Sr2AuP (R3m)

Sr2AuP was modelled from Ba2AuP (R3m) by replacing Ba by Sr.

Method
r2SCAN: meta-GGA DFT (VASP), gave the structure
HSE06: hybrid DFT (VASP), at the r2SCAN geometry

Computing times, on virtual CPUs of a shared Intel Xeon server
Method | k-points | One run
r2SCAN (VASP) | 7×7×7 | not given
rSCAN (GPAW) | 7×7×7 | 11 min on 2 CPUs
TASK (GPAW) | 7×7×7 | 5.1 min on 2 CPUs
PBE0 (Quantum ESPRESSO) | 4×4×4 | not given
HSE06 (VASP) | 4×4×4 | not given
One run is the wall time to compute the 4-atom cell from scratch, at fixed geometry with those k-points, plus any analysis of its bands, orbitals and charges, which differs between methods.

The formation energy's elemental references include orthorhombic P. A mobility here is the drift mobility that phonons alone allow, with no impurities, defects or alloy disorder; a Hall mobility can be 0.6 to 2 times that. It is from the Boltzmann equation at the r2SCAN geometry, with bands fitted to a separate HSE06 run and spin–orbit coupling added. The phonons and couplings are PBEsol's, as the program for them takes no meta-GGA. The phonons are adjusted to match the speeds of sound and zone-centre vibrations of r2SCAN (VASP), and PBEsol's permittivity is lowered by a rule tuned to measured ones. In tests with r2SCAN the mobility was 0.7 to 1.2 times the highest measured one for the purest crystals (Si, Ge, GaAs and InP). Across 33 crystals this ratio was typically 1.3, as it was with PBEsol, and between 0.8 and 5 in four cases out of five. A change of under about 10% can be numerical.

Structure
The crystal is trigonal (R3m). Its primitive cell in extended XYZ format, in Å:
4
Lattice="4.4404 0 0 -2.2202 -3.8455 0 0 2.5637 -7.4776" pbc="T T T"
P 2.22 1.282 -5.862
Sr 2.22 -1.282 -7.448
Sr 0 0 -4.315
Au 0 -2.564 -2.156

Properties
Method | Band gap (eV) | Formation energy (eV/atom) | Volume per atom (Å³) | Electron mobility at 300 K (mean over directions), in cm²/(V s)
r2SCAN | 0.59 | −1.007 | 31.92 | 114
HSE06 | 0.92 | n/a | n/a | n/a

In r2SCAN the gap is indirect; the valence edge is mainly P p and Sr d. PBE0 typically makes a semiconductor's gap 0.5 eV too wide. The hybrid PBE0 in the program Quantum ESPRESSO disagrees on the band gap, giving 1.53 eV. PBEsol in the program Quantum ESPRESSO disagrees on the band gap, giving 0.34 eV.

Stability
At 0 K, r2SCAN finds no imaginary vibration at the zone centre.